Tetragonal TiV5Sn2 from first principles

The starting structure is a calculated one from the Open Quantum Materials Database.

Method
Structure relaxed by r2SCAN in our DFT code. Also run on that structure: the hybrid HSE06 (our DFT code). Relaxed separately: PBEsol (our DFT code) and the machine-learned potential PET-OMat-S.

Computing times, on virtual CPUs of a shared Intel Xeon server
Method | k-points | One run
r2SCAN (our DFT code) | 8×8×8 | 2.7 min on 1 CPU
r2SCAN (VASP) | 8×8×8 | not given
PBEsol (our DFT code) | 8×8×8 | 89 s on 1 CPU
MS-B86bl (VASP) | 8×8×8 | not given
r2SCAN+SOC (our DFT code) | 8×8×8 | 3.3 min on 2 CPUs
HSE06 (our DFT code) | 7×7×7 | 2.1 min on 6 CPUs
PET-OMat-S | n/a | under 1 s on 1 CPU
One run is the wall time to compute the 8-atom cell from scratch, at fixed geometry with those k-points, plus any analysis of its bands, orbitals and charges, which differs between methods.

HSE06 tends to make a metal's bands too wide and its moments too large, so a GGA is often nearer to measurement. The density of states is a broadened average over interpolated bands, and can be 20% or more from the value at the Fermi level itself.

Properties
Property | r2SCAN | HSE06 | PBEsol | PET-OMat-S
Formation energy (eV/atom) | −0.118 | n/a | −0.133 | −0.097
Volume per atom (Å³) | 15.46 | n/a | 15.12 | 15.75
Bulk modulus (GPa) | n/a | n/a | n/a | 131
Density of states at E_F (states/eV per atom) | 1.43 | 0.85 | 1.49 | n/a
Highest phonon at Γ (cm⁻¹) | n/a | n/a | 275 | 278

It has no band gap in r2SCAN, and the states at the Fermi level are mainly V d. It has none in HSE06 either.

Stability
At 0 K, PBEsol finds it unstable against strain.

Structure
data_TiV5Sn2
_symmetry_space_group_name_H-M 'P-4m2'
_symmetry_Int_Tables_number 115
_cell_length_a 5.02
_cell_length_b 5.02
_cell_length_c 4.907
_cell_angle_alpha 90
_cell_angle_beta 90
_cell_angle_gamma 90
loop_
_atom_site_label
_atom_site_fract_x
_atom_site_fract_y
_atom_site_fract_z
Ti1 0 0 0
V1 0 0 0.5
V2 0.5 0.2596 0.2502
Sn1 0 0.5 0.254